HfNb2WC3 (R3m)

The starting structure is that of Nb4C3 (R-3m), with 1/4 of the Nb replaced by Hf and 1/4 of the Nb replaced by W in one ordered arrangement.

How was it computed?
r2SCAN: meta-GGA DFT (VASP), gave the structure
PBEsol: plane-wave DFT (VASP), relaxed for itself
PET-OMat-S: machine-learned potential, relaxed for itself

Computing times, on virtual CPUs of a shared AMD EPYC server
Method | k-points | One run
r2SCAN (VASP) | 14×14×14 | not given
PBEsol (VASP) | 14×14×14 | not given
revTPSS (VASP) | 14×14×14 | not given
PET-OMat-S | n/a | under 1 s on 1 CPU
PBEsol+DMFT (w2dynamics) | 12×12×12 | 33 min on 8 CPUs
One run is the wall time to compute the 7-atom cell from scratch, at fixed geometry with those k-points, plus any analysis of its bands, orbitals and charges, which differs between methods. DMFT's k-points and times are for primitive cells, which can have fewer atoms, and one run covers its bands and all the iterations of its loop.

The formation energy's elemental references include diamond-cubic C. The density of states is a broadened average over interpolated bands, and can be 20% or more from the value at the Fermi level itself. The k-mesh alone can make changes of about 3% in the density of states, so its trend here is hardly resolved.

Where are the atoms?
The crystal is trigonal (R3m). Its primitive cell in JSON:
{"lattice_angstrom": [[1.5736, 2.7256, 0.0], [-1.5736, 2.7256, 0.0], [0.0, -1.8171, 10.168]], "species": ["C", "C", "C", "Nb", "Nb", "Hf", "W"], "fractional": [[0.2447, 0.2447, 0.7341], [0.9975, 0.9975, 0.9924], [0.7551, 0.7551, 0.2654], [0.6216, 0.6216, 0.8648], [0.1281, 0.1281, 0.3842], [0.3768, 0.3768, 0.1305], [0.8762, 0.8762, 0.6287]]}

What does the calculation predict?
Property | Method and value
Formation energy (eV/atom) | r2SCAN gives −0.675, PBEsol gives −0.620, PET-OMat-S gives −0.558
Volume per atom (Å³) | r2SCAN gives 12.46, PBEsol gives 12.22, PET-OMat-S gives 12.65
Bulk modulus (GPa) | PET-OMat-S gives 254
Density of states at E_F (states/eV per atom) | r2SCAN gives 0.35, PBEsol gives 0.40

It has no band gap in r2SCAN, and the states at the Fermi level are mainly Nb d and W d. Dynamical mean-field theory (PBEsol+DMFT in w2dynamics; U = 3 eV and J = 0.48 eV on Nb d) describes the paramagnet at 600 K. Such results depend on U and J. The paramagnet is a Fermi liquid. It has a mass enhancement of 1.0 and no large unscreened d moment.

What is known of its stability?
At 0 K, PET-OMat-S finds no imaginary vibration in a supercell of 28 atoms.